Relaxed structures: Ta5Nb5Mn2

The Ta and Nb atoms of Ta5Nb5Mn2 were arranged in different patterns on the sites that they share. All patterns used one cell of 12 atoms with 10 of these sites, and the atoms and the lattice relaxed.

Ta5Nb5Mn2 (Pmmm), relaxed in r2SCAN (VASP):
{"group": "Pmmm", "cell": {"a": 3.216, "b": 4.614, "c": 13.562}, "sites": [["Mn", "1d", 0.5, 0, 0.5], ["Mn", "1f", 0.5, 0.5, 0], ["Nb", "1g", 0, 0.5, 0.5], ["Nb", "2r", 0, 0.5, 0.1566], ["Nb", "2t", 0.5, 0.5, 0.3333], ["Ta", "1a", 0, 0, 0], ["Ta", "2q", 0, 0, 0.3462], ["Ta", "2s", 0.5, 0, 0.1685]]}

Ta5Nb5Mn2 (Pmmm), relaxed in PBEsol (GPAW):
{"group": "Pmmm", "cell": {"a": 3.189, "b": 4.573, "c": 13.452}, "sites": [["Mn", "1d", 0.5, 0, 0.5], ["Mn", "1f", 0.5, 0.5, 0], ["Nb", "1g", 0, 0.5, 0.5], ["Nb", "2r", 0, 0.5, 0.1579], ["Nb", "2t", 0.5, 0.5, 0.334], ["Ta", "1a", 0, 0, 0], ["Ta", "2q", 0, 0, 0.3449], ["Ta", "2s", 0.5, 0, 0.1679]]}

Ta5Nb5Mn2 (Pmm2), Pmm2 order with 52% unlike pairs, relaxed in PBEsol (GPAW):
{"group": "Pmm2", "cell": {"a": 3.199, "b": 4.612, "c": 13.321}, "sites": [["Mn", "1c", 0.5, 0, 0.5003], ["Mn", "1d", 0.5, 0.5, 0.0004], ["Nb", "1a", 0, 0, 0.9999], ["Nb", "1b", 0, 0.5, 0.1576], ["Nb", "1b", 0, 0.5, 0.4989], ["Nb", "1b", 0, 0.5, 0.8436], ["Nb", "1d", 0.5, 0.5, 0.3334], ["Ta", "1a", 0, 0, 0.3442], ["Ta", "1a", 0, 0, 0.6554], ["Ta", "1c", 0.5, 0, 0.1663], ["Ta", "1c", 0.5, 0, 0.8328], ["Ta", "1d", 0.5, 0.5, 0.6671]]}

Ta5Nb5Mn2 (Pmm2), Pmm2 order with 41% unlike pairs, relaxed in r2SCAN (VASP):
{"group": "Pmm2", "cell": {"a": 3.22, "b": 4.626, "c": 13.506}, "sites": [["Mn", "1c", 0.5, 0, 0.4999], ["Mn", "1d", 0.5, 0.5, 0.0005], ["Nb", "1a", 0, 0, 0.6565], ["Nb", "1b", 0, 0.5, 0.1558], ["Nb", "1b", 0, 0.5, 0.4994], ["Nb", "1c", 0.5, 0, 0.8321], ["Nb", "1d", 0.5, 0.5, 0.6655], ["Ta", "1a", 0, 0, 0.3466], ["Ta", "1a", 0, 0, 0.9983], ["Ta", "1b", 0, 0.5, 0.845], ["Ta", "1c", 0.5, 0, 0.1686], ["Ta", "1d", 0.5, 0.5, 0.3319]]}

Ta5Nb5Mn2 (Pmm2), Pmm2 order with 41% unlike pairs, relaxed in PBEsol (GPAW):
{"group": "Pmm2", "cell": {"a": 3.193, "b": 4.584, "c": 13.403}, "sites": [["Mn", "1c", 0.5, 0, 0.5002], ["Mn", "1d", 0.5, 0.5, 0.0005], ["Nb", "1a", 0, 0, 0.6576], ["Nb", "1b", 0, 0.5, 0.1567], ["Nb", "1b", 0, 0.5, 0.4999], ["Nb", "1c", 0.5, 0, 0.8323], ["Nb", "1d", 0.5, 0.5, 0.665], ["Ta", "1a", 0, 0, 0.3454], ["Ta", "1a", 0, 0, 0.9982], ["Ta", "1b", 0, 0.5, 0.8433], ["Ta", "1c", 0.5, 0, 0.168], ["Ta", "1d", 0.5, 0.5, 0.3328]]}

Ta5Nb5Mn2 (Pmm2), Pmm2 order with 34% unlike pairs, relaxed in r2SCAN (VASP):
{"group": "Pmm2", "cell": {"a": 3.22, "b": 4.625, "c": 13.507}, "sites": [["Mn", "1c", 0.5, 0, 0.4996], ["Mn", "1d", 0.5, 0.5, 0.0003], ["Nb", "1a", 0, 0, 0.3449], ["Nb", "1a", 0, 0, 0.6564], ["Nb", "1b", 0, 0.5, 0.5006], ["Nb", "1c", 0.5, 0, 0.8328], ["Nb", "1d", 0.5, 0.5, 0.6659], ["Ta", "1a", 0, 0, 0.9995], ["Ta", "1b", 0, 0.5, 0.1541], ["Ta", "1b", 0, 0.5, 0.8448], ["Ta", "1c", 0.5, 0, 0.169], ["Ta", "1d", 0.5, 0.5, 0.3322]]}

Ta5Nb5Mn2 (Pmm2), Pmm2 order with 34% unlike pairs, relaxed in PBEsol (GPAW):
{"group": "Pmm2", "cell": {"a": 3.194, "b": 4.584, "c": 13.4}, "sites": [["Mn", "1c", 0.5, 0, 0.4998], ["Mn", "1d", 0.5, 0.5, 0.0002], ["Nb", "1a", 0, 0, 0.3441], ["Nb", "1a", 0, 0, 0.6575], ["Nb", "1b", 0, 0.5, 0.5009], ["Nb", "1c", 0.5, 0, 0.8327], ["Nb", "1d", 0.5, 0.5, 0.6652], ["Ta", "1a", 0, 0, 0.9992], ["Ta", "1b", 0, 0.5, 0.1555], ["Ta", "1b", 0, 0.5, 0.843], ["Ta", "1c", 0.5, 0, 0.1686], ["Ta", "1d", 0.5, 0.5, 0.3333]]}
